Computed properties of MgAg5Cd4 (P4/mmm)

The starting structure is that of MgAg5Zn4 (P4/mmm), with Zn replaced by Cd.

Method
We optimised the atoms and lattice with plane-wave PBEsol in VASP, keeping the symmetry. For comparison we relaxed it with the machine-learned potential SevenNet-l3i5.

Computing times, on virtual CPUs of a shared server
Method | k-points | One run
PBEsol (VASP) | 10×10×2 | 2 min on 2 CPUs
r2SCAN (VASP) | 10×10×2 | 4.2 min on 8 CPUs
SevenNet-l3i5 | n/a | under 1 s on 1 CPU
One run is the wall time to compute the 10-atom cell from scratch, at fixed geometry with those k-points, plus any analysis of its bands, orbitals and charges, which differs between methods.

The density of states is a broadened average over interpolated bands, and can be 20% or more from the value at the Fermi level itself. PBEsol: This metal's shear constants change too much with the k-mesh or smearing to give.

Properties
Method | Formation energy (eV/atom) | Density of states within 0.4 eV of E_F (states/eV per atom)
PBEsol | −0.111 | 0.25
SevenNet-l3i5 | −0.106 | n/a

Stability
At 0 K, SevenNet-l3i5 finds almost no stiffness against one strain.

Structure
The crystal is tetragonal (P4/mmm). Its primitive cell in POSCAR format:
MgAg5Cd4
1.0
3.3614 0 0
0 3.3614 0
0 0 15.9681
Mg Ag Cd
1 5 4
Direct
0.5 0.5 0
0 0 0.9035
0 0 0.0965
0 0 0.2991
0 0 0.5
0 0 0.7009
0.5 0.5 0.1978
0.5 0.5 0.3994
0.5 0.5 0.6006
0.5 0.5 0.8022